Crystal record: Sr2Ni3 (Immm)

This crystal was built from Sr2Pd3 (Immm) by replacing Pd by Ni.

Method
The DFT code relaxed the cell in PBEsol, with the DFT code's soft PAW datasets, plane waves to 420 eV, Gaussian smearing of 0.1 eV. A copy was also relaxed with the hybrid HSE06.

Computing times, on virtual CPUs of a shared AMD EPYC server
Method | k-points | One run
PBEsol | 11×11×11 | 55 s on 1 CPU
r2SCAN | 11×11×11 | 64 s on 1 CPU
HSE06 | 9×9×9 | 54 s on 8 CPUs
PBEsol+DMFT (w2dynamics) | 8×8×8 | not given
One run is the wall time to compute the 5-atom cell from scratch, at fixed geometry with those k-points, plus any analysis of its bands, orbitals and charges, which differs between methods. DMFT's k-points and times are for primitive cells, which can have fewer atoms, and one run covers its bands and all the iterations of its loop.

The properties listed below are for a state with no moment on Ni. The plasma energy is the unscreened one, from the bands' slopes on the Fermi surface, which was sampled on a fine grid of its own, and not on the k-mesh. It is not the plasmon's energy, which is shifted by transitions between bands. Among metals that have been measured, Drude fits to optical data mostly come within 10% of such values for simple and noble metals. They are up to about 40% lower for transition metals and their compounds, and lower still for strongly correlated ones. The mean over directions is a root mean square. The resistivity is only the part that phonons cause in a perfect, ordered crystal, by the Boltzmann equation with harmonic phonons and no thermal expansion. In tests, half of 74 compounds measured 1.1 to 2 times r2SCAN's value, or 1.2 to 2.1 times PBEsol's, in part from their defects. A quarter measured more, carbides often several times as much, and a few about a third less than was computed. The mean over directions is the inverse of the mean conductivity, and is near a polycrystal's value. HSE06 tends to make a metal's bands too wide and its moments too large, so a GGA is often nearer to measurement.

Structure
Orthorhombic, Immm (No. 71), with a = 4.202 Å, b = 5.050 Å, c = 9.175 Å
Sr 4i (0, 0, 0.309)
Ni 2b (1/2, 0, 0), 4g (0, 0.237, 0)

Properties
Formation energy (eV/atom): PBEsol gives 0.013, HSE06 gives 0.088
Volume per atom (Å³): PBEsol gives 19.47, HSE06 gives 20.59
Resistivity from phonons at 300 K (mean over directions), in μΩ cm: PBEsol gives 22.3
Drude plasma energy (mean over directions), in eV: PBEsol gives 2.93

It has no band gap in PBEsol, and the states at the Fermi level are mainly Ni d. It has none in HSE06 either. Dynamical mean-field theory (PBEsol+DMFT in w2dynamics; U = 8.5 eV and J = 0.93 eV on Ni d) describes the paramagnet at 600 K. Such results depend on U and J. The paramagnet is a Fermi liquid. It has a mass enhancement of 1.5 and no large unscreened d moment.

Stability
At 0 K, PBEsol finds no imaginary vibration in a supercell of 320 atoms.